Crystal record: ScPtAs (F-43m)

ScPtAs was modelled from ScPtSb (F-43m) by replacing Sb by As.

Structure relaxed by r2SCAN in the program VASP. Also run on that structure: RPA@r2SCAN (VASP). Relaxed separately: the hybrid HSE06 (VASP) and PBEsol (Quantum ESPRESSO).

Computing times, on virtual CPUs of a shared Intel Xeon server
Method | k-points | One run
r2SCAN (VASP) | 8×8×8 | not given
r2SCAN (GPAW) | 8×8×8 | 49 s on 2 CPUs
PBEsol (Quantum ESPRESSO) | 8×8×8 | not given
TM (VASP) | 8×8×8 | not given
LAK (VASP) | 8×8×8 | not given
HSE06 (VASP) | 4×4×4 | not given
sX-LDA (VASP) | 4×4×4 | not given
RPA@r2SCAN (VASP) | n/a | not given
One run is the wall time to compute the 3-atom cell from scratch, at fixed geometry with those k-points, plus any analysis of its bands, orbitals and charges, which differs between methods. Semilocal runs correct the energies, forces and stresses of HSE06 (VASP) and sX-LDA (VASP) for a coarse k-mesh, and a single run's time leaves them out. The RPA's time for a cell covers about twenty starts of its program, on the primitive cell and several k-meshes, which count as one run.

Spin-orbit coupling is left out of the properties listed below, though the crystal holds Pt. The RPA's numerical error is about 5 meV per atom in a crystal with a clear gap and 15 in one without, or at times three times that, so it doesn't resolve smaller differences. The HSE06 k-mesh is coarse, which can put its gap about 0.1 eV off.

{"space_group": "F-43m (No. 216)", "abc_angstrom": [6.137, 6.137, 6.137], "angles": [90, 90, 90], "sites": [["Sc", "4a", 0, 0, 0], ["As", "4b", 0, 0, 0.5], ["Pt", "4c", 0.25, 0.25, 0.25]]}

At 0 K, PBEsol finds no imaginary vibration at the zone centre.

Property | Method and value
Band gap (eV) | r2SCAN gives 0.00, HSE06 gives 0.15, PBEsol gives 0.00
Formation energy (eV/atom) | r2SCAN gives −1.264, HSE06 gives −1.349, PBEsol gives −1.132, RPA@r2SCAN gives −1.165
Volume per atom (Å³) | r2SCAN gives 19.27, HSE06 gives 19.01, PBEsol gives 18.85
Bulk modulus (GPa) | PBEsol gives 132
Shear modulus (GPa) | PBEsol gives 49
Debye temperature from elasticity (K) | PBEsol gives 289
Highest TO phonon at Γ (cm⁻¹) | PBEsol gives 245

It has no band gap in r2SCAN. The machine-learned potential MACE-MPA-0 disagrees on the shear modulus, giving 33 GPa.